Crystal record: VReSTe3 (P3m1)

This crystal was built from WReSTe3 (P3m1; itself made from WTe2 by substitution) by replacing W by V.

Method
We optimised the atoms and lattice with plane-wave PBE+D3(BJ) in VASP, keeping the symmetry.

Computing times, on virtual CPUs of a shared server
Method | k-points | One run
PBE+D3(BJ) (VASP) | 12×12×3 | not given
r2SCAN (GPAW) | 12×12×3 | 5.9 min on 2 CPUs
One run is the wall time to compute the 6-atom cell from scratch, at fixed geometry with those k-points, plus any analysis of its bands, orbitals and charges, which differs between methods.

A machine-learned potential finds that this structure, once disturbed, distorts and gains at least 33 meV per atom. The density of states is a broadened average over interpolated bands, and can be 20% or more from the value at the Fermi level itself. The formation energy's elemental references include the S8 molecule.

Properties
Formation energy (eV/atom): PBE+D3(BJ) gives −0.231
Volume per atom (Å³): PBE+D3(BJ) gives 21.14
Density of states at E_F (states/eV per atom): PBE+D3(BJ) gives 0.85

It has no band gap in PBE+D3(BJ), and the states at the Fermi level are mainly V d and Re d.

Structure
The crystal is trigonal (P3m1). Its primitive cell in POSCAR format:
VReSTe3
1.0
3.3894 0 0
-1.6947 2.9353 0
0 0 12.7483
S Te V Re
1 3 1 1
Direct
0 0 0.3752
0.6667 0.3333 0.8868
0 0 0.1294
0.6667 0.3333 0.5942
0.6667 0.3333 0.2734
0 0 0.741